Relaxed structures: InGaZnO4

In InGaZnO4, one Ga atom in 7 was replaced by Ca or Sc. All runs used one cell of 49 atoms, in which the atoms and the lattice relaxed.

Ca substituting for Ga in InGaZnO4 (R3m), 1 in 7, spin-polarized, relaxed in r2SCAN:
{"group": "R3", "cell": {"a": 8.808, "c": 25.975}, "sites": [["Ca", "3a", 0, 0, 0.9983], ["Ga", "9b", 0.0388, 0.8073, 0.6632], ["Ga", "9b", 0.1447, 0.4352, 0.996], ["In", "3a", 0, 0, 0.2097], ["In", "9b", 0.0478, 0.8093, 0.8782], ["In", "9b", 0.1436, 0.4292, 0.2132], ["O", "3a", 0, 0, 0.0857], ["O", "3a", 0, 0, 0.332], ["O", "3a", 0, 0, 0.5055], ["O", "3a", 0, 0, 0.914], ["O", "9b", 0.0463, 0.8125, 0.7416], ["O", "9b", 0.0472, 0.8098, 0.5879], ["O", "9b", 0.0481, 0.8058, 0.1715], ["O", "9b", 0.0555, 0.7847, 0.0012], ["O", "9b", 0.138, 0.4307, 0.3317], ["O", "9b", 0.1386, 0.4234, 0.5046], ["O", "9b", 0.1408, 0.4325, 0.0748], ["O", "9b", 0.143, 0.4312, 0.9203], ["Zn", "3a", 0, 0, 0.4298], ["Zn", "9b", 0.0499, 0.8064, 0.0948], ["Zn", "9b", 0.1423, 0.4289, 0.4293]]}

Ca substituting for Ga in InGaZnO4 (R3m), 1 in 7, spin-polarized, relaxed in PBEsol:
{"group": "R3", "cell": {"a": 8.822, "c": 25.916}, "sites": [["Ca", "3a", 0, 0, 0.2841], ["Ga", "9b", 0.0387, 0.8072, 0.9492], ["Ga", "9b", 0.1449, 0.4351, 0.2818], ["In", "3a", 0, 0, 0.4952], ["In", "9b", 0.0477, 0.8095, 0.1637], ["In", "9b", 0.1435, 0.4291, 0.4989], ["O", "3a", 0, 0, 0.1998], ["O", "3a", 0, 0, 0.3714], ["O", "3a", 0, 0, 0.6177], ["O", "3a", 0, 0, 0.7913], ["O", "9b", 0.0464, 0.8125, 0.0275], ["O", "9b", 0.0472, 0.8093, 0.8735], ["O", "9b", 0.0483, 0.8059, 0.457], ["O", "9b", 0.0551, 0.7861, 0.2873], ["O", "9b", 0.1379, 0.4305, 0.6174], ["O", "9b", 0.1385, 0.4233, 0.7903], ["O", "9b", 0.141, 0.4326, 0.3606], ["O", "9b", 0.1434, 0.431, 0.2059], ["Zn", "3a", 0, 0, 0.7155], ["Zn", "9b", 0.0498, 0.8067, 0.3802], ["Zn", "9b", 0.1423, 0.4287, 0.7149]]}

Sc substituting for Ga in InGaZnO4 (R3m), 1 in 7, relaxed in r2SCAN:
{"group": "R3", "cell": {"a": 8.786, "c": 25.882}, "sites": [["Ga", "9b", 0.0456, 0.2349, 0.3839], ["Ga", "9b", 0.142, 0.7097, 0.7171], ["In", "3a", 0, 0, 0.5014], ["In", "9b", 0.0472, 0.2376, 0.1674], ["In", "9b", 0.1424, 0.7144, 0.5021], ["O", "3a", 0, 0, 0.2087], ["O", "3a", 0, 0, 0.3834], ["O", "3a", 0, 0, 0.636], ["O", "3a", 0, 0, 0.7959], ["O", "9b", 0.0445, 0.2373, 0.0498], ["O", "9b", 0.0466, 0.237, 0.3074], ["O", "9b", 0.0472, 0.2379, 0.4597], ["O", "9b", 0.0479, 0.2401, 0.8759], ["O", "9b", 0.134, 0.7168, 0.3829], ["O", "9b", 0.1423, 0.7149, 0.2085], ["O", "9b", 0.1427, 0.714, 0.7927], ["O", "9b", 0.1428, 0.7132, 0.6406], ["Sc", "3a", 0, 0, 0.7161], ["Zn", "3a", 0, 0, 0.2848], ["Zn", "9b", 0.0466, 0.2381, 0.952], ["Zn", "9b", 0.1407, 0.7155, 0.2846]]}

Sc substituting for Ga in InGaZnO4 (R3m), 1 in 7, relaxed in PBEsol:
{"group": "R3", "cell": {"a": 8.793, "c": 25.866}, "sites": [["Ga", "9b", 0.0432, 0.8086, 0.9497], ["Ga", "9b", 0.1441, 0.4314, 0.2828], ["In", "3a", 0, 0, 0.4985], ["In", "9b", 0.0476, 0.8092, 0.1645], ["In", "9b", 0.143, 0.429, 0.4991], ["O", "3a", 0, 0, 0.2041], ["O", "3a", 0, 0, 0.3641], ["O", "3a", 0, 0, 0.6167], ["O", "3a", 0, 0, 0.7912], ["O", "9b", 0.0466, 0.8093, 0.0263], ["O", "9b", 0.0474, 0.8093, 0.8738], ["O", "9b", 0.0482, 0.8089, 0.4581], ["O", "9b", 0.0497, 0.8017, 0.2837], ["O", "9b", 0.1405, 0.4292, 0.6171], ["O", "9b", 0.1411, 0.4265, 0.7906], ["O", "9b", 0.1426, 0.4286, 0.2069], ["O", "9b", 0.1431, 0.4294, 0.3595], ["Sc", "3a", 0, 0, 0.2839], ["Zn", "3a", 0, 0, 0.7151], ["Zn", "9b", 0.0486, 0.8077, 0.3821], ["Zn", "9b", 0.1418, 0.4284, 0.7145]]}
